Relaxed structures: Sr2AuZn4Sn3

One point defect at a time was put into Sr2AuZn4Sn3: Zn vacancy (site 3 of 3); Sr vacancy; Sn vacancy (4-fold site). The perfect cell has 30 atoms. Its lattice was held, and the atoms relaxed.

Sr2AuZn4Sn3 (P-4m2), relaxed in r2SCAN:
{"group": "P-4m2", "cell": {"a": 4.514, "c": 11.334}, "sites": [["Au", "1a", 0, 0, 0], ["Sn", "1b", 0.5, 0.5, 0], ["Sn", "2g", 0, 0.5, 0.3637], ["Sr", "2g", 0, 0.5, 0.7545], ["Zn", "1c", 0.5, 0.5, 0.5], ["Zn", "1d", 0, 0, 0.5], ["Zn", "2g", 0, 0.5, 0.1308]]}

Sr2AuZn4Sn3 (P-4m2), relaxed in PBEsol:
{"group": "P-4m2", "cell": {"a": 4.478, "c": 11.21}, "sites": [["Au", "1a", 0, 0, 0], ["Sn", "1b", 0.5, 0.5, 0], ["Sn", "2g", 0, 0.5, 0.3634], ["Sr", "2g", 0, 0.5, 0.7544], ["Zn", "1c", 0.5, 0.5, 0.5], ["Zn", "1d", 0, 0, 0.5], ["Zn", "2g", 0, 0.5, 0.1307]]}

A neutral Zn vacancy (site 3 of 3) in Sr2AuZn4Sn3 (P-4m2), 30-atom cell, relaxed in r2SCAN:
29
Lattice="-4.5137 -4.5137 0 -4.5137 9.0274 0 0 0 -11.334" pbc="T T T"
Au -0.042 -0.011 -11.267
Au -4.471 4.524 -11.267
Zn -6.771 4.514 -9.958
Zn -6.68 0.049 -9.861
Zn -2.348 -0.049 -9.861
Sr -4.519 -2.255 -8.575
Sr -4.509 2.255 -8.575
Sr -4.514 6.771 -8.501
Sn -6.771 4.514 -7.271
Sn -2.252 0.002 -7.2
Sn -2.262 4.511 -7.2
Zn -4.514 0 -5.656
Zn -6.871 2.28 -5.656
Zn -4.542 4.623 -5.653
Zn -6.67 6.748 -5.656
Zn -4.485 8.919 -5.653
Zn -2.257 2.257 -5.644
Sn -4.473 -2.294 -4.139
Sn -4.554 2.294 -4.139
Sn -4.514 6.771 -3.941
Sr -6.755 -0.021 -2.805
Sr -2.273 0.021 -2.805
Sr -6.771 4.514 -2.737
Zn -4.42 -2.245 -1.429
Zn -4.608 2.245 -1.429
Sn -7.05 2.23 -0.125
Sn -6.491 6.798 -0.125
Au -4.514 0 -0.017
Sn -2.257 2.257 -0.024

A neutral Zn vacancy (site 3 of 3) in Sr2AuZn4Sn3 (P-4m2), 30-atom cell, relaxed in PBEsol:
29
Lattice="-4.4776 -4.4776 0 -4.4783 8.9559 0 0 0 -11.2099" pbc="T T T"
Au -0.029 -0.001 -11.169
Au -4.449 4.479 -11.169
Zn -2.31 -0.066 -9.766
Zn -6.645 0.066 -9.766
Zn -6.717 4.478 -9.845
Sr -4.484 -2.229 -8.482
Sr -4.472 2.23 -8.482
Sr -4.478 6.717 -8.417
Sn -6.717 4.478 -7.168
Sn -2.222 -0.006 -7.122
Sn -2.256 4.484 -7.122
Zn -4.478 0 -5.604
Zn -2.239 2.239 -5.593
Zn -6.876 2.256 -5.558
Zn -4.502 4.646 -5.553
Zn -6.558 6.701 -5.558
Zn -4.455 8.788 -5.553
Sn -4.423 -2.286 -4.111
Sn -4.533 2.287 -4.111
Sn -4.478 6.717 -3.737
Sr -6.678 -0.054 -2.791
Sr -2.278 0.055 -2.791
Sr -6.717 4.478 -2.734
Zn -4.366 -2.235 -1.419
Zn -4.59 2.236 -1.419
Sn -7.051 2.219 -0.182
Sn -6.383 6.737 -0.182
Au -4.478 0 -0.022
Sn -2.239 2.239 -0.026

A neutral Sr vacancy in Sr2AuZn4Sn3 (P-4m2), 30-atom cell, relaxed in r2SCAN:
29
Lattice="-4.5137 -4.5137 0 -4.5137 9.0274 0 0 0 -11.334" pbc="T T T"
Sn -2.236 -2.225 -11.282
Au -4.514 0 -11.289
Sn -6.791 2.225 -11.282
Sn -2.257 2.257 -11.32
Zn -6.771 4.514 -9.905
Zn -6.753 -0.003 -9.811
Zn -2.275 0.003 -9.811
Sr -4.498 -2.247 -8.508
Sr -4.529 2.247 -8.508
Sn -6.771 4.514 -7.273
Sn -2.194 -0.047 -7.187
Sn -2.32 4.561 -7.187
Zn -4.514 0 -5.692
Zn -6.816 2.312 -5.685
Zn -2.257 2.257 -5.684
Zn -8.969 4.478 -5.674
Zn -4.573 4.55 -5.674
Zn -6.725 6.716 -5.685
Sn -4.5 -2.265 -4.135
Sn -4.528 2.265 -4.135
Sn -4.514 6.771 -4.085
Sr -2.259 0.011 -2.812
Sr -2.255 4.503 -2.812
Sr -6.771 4.514 -2.722
Zn -4.486 -2.173 -1.482
Zn -4.542 2.173 -1.482
Zn -4.514 6.771 -1.447
Au -0.056 0.046 -0.112
Au -4.458 4.467 -0.112

A neutral Sr vacancy in Sr2AuZn4Sn3 (P-4m2), 30-atom cell, relaxed in PBEsol:
29
Lattice="-4.4776 -4.4776 0 -4.4783 8.9559 0 0 0 -11.2099" pbc="T T T"
Sn -2.213 -2.203 -11.16
Au -4.478 0 -11.151
Sn -6.742 2.204 -11.16
Sn -2.239 2.239 -11.202
Zn -6.717 4.478 -9.805
Zn -2.237 0.01 -9.703
Zn -2.241 4.468 -9.703
Sr -4.467 -2.222 -8.416
Sr -4.489 2.223 -8.416
Sn -6.717 4.478 -7.208
Sn -2.164 -0.057 -7.106
Sn -2.314 4.535 -7.106
Zn -4.478 0 -5.644
Zn -2.239 2.239 -5.629
Zn -6.745 2.304 -5.615
Zn -8.886 4.461 -5.6
Zn -4.548 4.496 -5.6
Zn -6.689 6.652 -5.615
Sn -4.471 -2.236 -4.083
Sn -4.485 2.237 -4.083
Sn -4.478 6.717 -4.049
Sr -2.237 0.01 -2.784
Sr -2.241 4.468 -2.784
Sr -6.717 4.478 -2.702
Zn -4.447 -2.156 -1.466
Zn -4.508 2.156 -1.466
Zn -4.478 6.717 -1.444
Au -0.041 0.045 -0.1
Au -4.437 4.433 -0.1

A neutral Sn vacancy (4-fold site) in Sr2AuZn4Sn3 (P-4m2), 30-atom cell, relaxed in r2SCAN:
{"group": "C222", "cell": {"a": 6.383, "b": 19.15, "c": 11.334}, "sites": [["Au", "2b", 0, 0.5, 0], ["Au", "4g", 0, 0.1738, 0], ["Sn", "4g", 0, 0.3325, 0], ["Sn", "4k", 0.25, 0.25, 0.6247], ["Sn", "8l", 0.2433, 0.0796, 0.3479], ["Sr", "4k", 0.25, 0.25, 0.2509], ["Sr", "8l", 0.2378, 0.4134, 0.7566], ["Zn", "2c", 0, 0.5, 0.5], ["Zn", "2d", 0, 0, 0.5], ["Zn", "4h", 0, 0.1573, 0.5], ["Zn", "4h", 0, 0.3422, 0.5], ["Zn", "4k", 0.25, 0.25, 0.8617], ["Zn", "8l", 0.166, 0.0594, 0.0796]]}

A neutral Sn vacancy (4-fold site) in Sr2AuZn4Sn3 (P-4m2), 30-atom cell, relaxed in PBEsol:
{"group": "C222", "cell": {"a": 6.332, "b": 18.999, "c": 11.21}, "sites": [["Au", "2b", 0, 0.5, 0], ["Au", "4g", 0, 0.1737, 0], ["Sn", "4g", 0, 0.3346, 0], ["Sn", "4k", 0.25, 0.25, 0.6226], ["Sn", "8l", 0.2431, 0.0791, 0.3439], ["Sr", "4k", 0.25, 0.25, 0.2507], ["Sr", "8l", 0.2383, 0.4126, 0.756], ["Zn", "2c", 0, 0.5, 0.5], ["Zn", "2d", 0, 0, 0.5], ["Zn", "4h", 0, 0.1557, 0.5], ["Zn", "4h", 0, 0.3443, 0.5], ["Zn", "4k", 0.25, 0.25, 0.8615], ["Zn", "8l", 0.1617, 0.0578, 0.0821]]}
